Crystal record: RbBaMnO3 (Cmce)

The starting structure is that of KBaFeO3 (Cmce), with Fe replaced by Mn, and K replaced by Rb.

VASP relaxed the atoms and the lattice in PBE+U, with PBE PAW potentials (O, Mn_pv, Rb_sv, Ba_sv_GW), a 520 eV cutoff, Gaussian smearing of 0.05 eV, U = 3.9 eV on Mn d and 4×4×2 k-points along the computed cell's own vectors. r2SCAN was run once at that geometry, with no U, from the same starting spins. The spins are collinear and spin–orbit coupling is left out, so no moment has an orbital part. An atom's moment is the part within a sphere round it, so the atoms' moments needn't add up to the cell's. In a test, such moments on V to Ni lay typically 0.2 to 0.4 μB from measured ordered moments. In a test, a search of spin orders like the one below ended with antiparallel spins for three in four known antiferromagnets, and with parallel ones for seven in eight ferromagnets.

Computing times, on virtual CPUs of a shared Intel Xeon server
Method | k-points | Work | Runs | Total CPU time
PBE+U (VASP) | 4×4×2 | 1 cell of 24 atoms, relaxed | 7 | 6.9 h
r2SCAN (VASP) | 4×4×2 | 1 cell of 24 atoms, fixed geometry | 1 | 2 h
A total includes any relaxation, mostly from another method's geometry, and further runs for band edges, spin states, other properties or references, whose cells and meshes can differ.

A machine-learned potential finds that the relaxed structure, once disturbed, distorts and gains about 16 meV per atom or more. The PBE+U formation energy is against the pure elements, each relaxed by the same method but with no U on Mn. It includes the fitted corrections of Wang et al. (2021) that the Materials Project uses: −0.687 eV for each O and −1.668 eV for each Mn. In a test on known compounds, such values lay typically 0.05 eV per atom from measured enthalpies, and over 0.18 in one case of ten. It doesn't show whether the crystal is stable against other compounds.

The crystal is orthorhombic (Cmce). Its 24-atom cell in extended XYZ format, in Å:
24
Lattice="3.0096 -5.8352 0 3.0096 5.8352 0 0 0 13.1285" pbc="T T T"
O 1.505 -2.489 3.282
O 1.505 2.489 9.846
O 4.514 2.489 9.846
O 4.514 -2.489 3.282
O 3.01 -4.895 5.039
O 3.01 4.895 8.089
O 3.01 -0.94 11.604
O 3.01 3.752 0.59
O 3.01 -2.084 5.974
O 3.01 2.084 7.154
O 3.01 -3.752 12.539
O 3.01 0.94 1.525
Mn 3.01 -2.731 11
Mn 3.01 3.104 8.693
Mn 3.01 2.731 2.129
Mn 3.01 -3.104 4.436
Rb 3.01 -5.334 1.888
Rb 3.01 5.334 11.241
Rb 3.01 -0.501 8.452
Rb 3.01 0.501 4.676
Ba 3.01 4.166 5.475
Ba 3.01 1.67 12.04
Ba 3.01 -1.67 1.089
Ba 3.01 -4.166 7.653

Spin moments in μB, in the same order of atoms:
PBE+U: 0.06 0.06 0.06 0.06 −0.02 −0.02 −0.02 −0.04 −0.04 −0.04 −0.04 −0.02 3.82 3.82 3.82 3.82 0.00 0.00 0.00 0.00 0.00 0.00 0.00 0.00
r2SCAN: 0.07 0.07 0.07 0.07 0.04 0.04 0.04 0.03 0.03 0.03 0.03 0.04 3.63 3.63 3.63 3.63 0.00 0.00 0.00 0.00 0.00 0.00 0.00 0.00

Net spin moment of the 24-atom cell: PBE+U gives 16.00 μB, r2SCAN gives 16.00 μB
Formation energy: PBE+U gives −2.211 eV/atom
Volume: PBE+U gives 19.21 Å³ per atom

In PBE+U the state given has parallel spins, and a gap at the computed k-points. Its spins started with sizes of 5 μB on Mn. The crystal was first relaxed from a start with parallel spins, and two other patterns of signs were then tried at that geometry. The first state is the one given. The nearest other had antiparallel spins that cancel, and lay within 1 meV per atom of Mn of it, above or below. So small a difference leaves the true order open. The relaxation kept the symmetry of the atoms and their starting spins. Any distortions of under 0.02 Å were then averaged out.